Computed properties of GdNiO3 (R-3c)

The starting structure is a calculated one from the Open Quantum Materials Database.

PBEsol: plane-wave DFT (our DFT code), gave the structure
r2SCAN: meta-GGA DFT (our DFT code), relaxed for itself
v2-sregTM: meta-GGA DFT (VASP), at the PBEsol geometry

Computing times, on virtual CPUs of a shared AMD EPYC server
Method | k-points | One run
PBEsol (our DFT code) | 8×8×8 | 54 s on 2 CPUs
r2SCAN (our DFT code) | 8×8×8 | 70 s on 1 CPU
v2-sregTM (VASP) | 8×8×8 | not given
HSE06 (our DFT code) | 8×8×8 | 92 s on 16 CPUs
PBEsol+DMFT (w2dynamics) | 8×8×8 | not given
One run is the wall time to compute the 10-atom cell from scratch, at fixed geometry with those k-points, plus any analysis of its bands, orbitals and charges, which differs between methods. DMFT's k-points and times are for primitive cells, which can have fewer atoms, and one run covers its bands and all the iterations of its loop.

PBEsol often misses the gap of magnetic compounds like this one. PBEsol: Without U the 4f levels lie too near the Fermi level. r2SCAN: Without U the 4f levels lie too near the Fermi level. v2-sregTM: Without U the 4f levels lie too near the Fermi level. v2-sregTM is a simplified and regularised form of Tao and Mo's meta-GGA. The density of states is a broadened average over interpolated bands, and can be 20% or more from the value at the Fermi level itself. Bulk GdNiO3 was computed with parallel spins. At its relaxed geometry under PBEsol, one antiparallel start ends within 15 meV per magnetic atom, so the true order is left open.

{"space_group": "R-3c (No. 167, hexagonal axes)", "abc_angstrom": [5.376, 5.376, 12.41], "angles": [90, 90, 120], "sites": [["O", "18e", 0, 0.4218, 0.25], ["Ni", "6b", 0, 0, 0], ["Gd", "6a", 0, 0, 0.25]]}

At 0 K, PBEsol finds no imaginary vibration at the zone centre, though r2SCAN finds it unstable, with imaginary vibration at the zone centre (down to 196i cm⁻¹).

Formation energy (eV/atom): PBEsol gives −2.216, r2SCAN gives −2.436
Bulk modulus (GPa): PBEsol gives 202, r2SCAN gives 201
Density of states within 0.4 eV of E_F (states/eV per atom): PBEsol gives 0.33, r2SCAN gives 0.12, v2-sregTM gives 0.15
Shear modulus (GPa): PBEsol gives 70, r2SCAN gives 82

A sample of this composition has been made, with a cell that fits Pnma (Serrano-Sánchez et al., 2021).